Computed properties of MgCd2ZnO4 (Imma)

The starting structure is a calculated one from the Alexandria database (agm004868391).

How was it computed?
Structure relaxed by r2SCAN in our DFT code. Also run on that structure: G0W0@HSE06 (VASP). Relaxed separately: PBEsol (our DFT code).

Computing times, on virtual CPUs of a shared AMD EPYC server
Method | k-points | One run
r2SCAN (our DFT code) | 7×7×7 | 2.2 min on 1 CPU
r2SCAN (VASP) | 7×7×7 | not given
PBEsol (our DFT code) | 7×7×7 | 83 s on 1 CPU
r2SCAN+rVV10 (our DFT code) | 7×7×7 | 68 s on 1 CPU
HISS+SOC (our DFT code) | 4×4×4 | 4.8 min on 8 CPUs
HSE06 (our DFT code) | 7×7×7 | 92 s on 12 CPUs
G0W0@HSE06 (VASP) | 2×2×2 | not given
evGW0@r2SCAN (VASP) | 2×2×2 | not given
One run is the wall time to compute the 16-atom cell from scratch, at fixed geometry with those k-points, plus any analysis of its bands, orbitals and charges, which differs between methods.

The G0W0@HSE06 gap is rough, as its basis and k-mesh aren't fully converged.

Where are the atoms?
data_MgCd2ZnO4
_symmetry_space_group_name_H-M 'Imma'
_symmetry_Int_Tables_number 74
_cell_length_a 6.326
_cell_length_b 6.345
_cell_length_c 8.975
_cell_angle_alpha 90
_cell_angle_beta 90
_cell_angle_gamma 90
loop_
_atom_site_label
_atom_site_fract_x
_atom_site_fract_y
_atom_site_fract_z
O1 0 0.0206 0.2577
O2 0.2686 0.25 0.0106
Mg1 0.25 0.25 0.25
Zn1 0 0 0.5
Cd1 0 0 0
Cd2 0.25 0.25 0.75

What is known of its stability?
At 0 K, PBEsol finds no imaginary vibration at the zone centre.

What does the calculation predict?
Property | r2SCAN | G0W0@HSE06 | PBEsol
Band gap (eV) | 0.99 | 2.19 | 0.36
Formation energy (eV/atom) | −1.702 | n/a | −1.523
Volume per atom (Å³) | 11.26 | n/a | 11.21
Bulk modulus (GPa) | n/a | n/a | 156
Harmonic-mean electron mass (m_e) | 0.203 | n/a | 0.167
Harmonic-mean hole mass (m_e) | 0.78 | n/a | 0.75

In r2SCAN the gap is direct; the valence edge is mainly O p; the conduction edge is mainly Cd s and O s. The self-consistent evGW0@r2SCAN in the program VASP gives a band gap of 1.90 eV. The hybrid HISS+SOC in our DFT code disagrees on the band gap, giving 2.86 eV.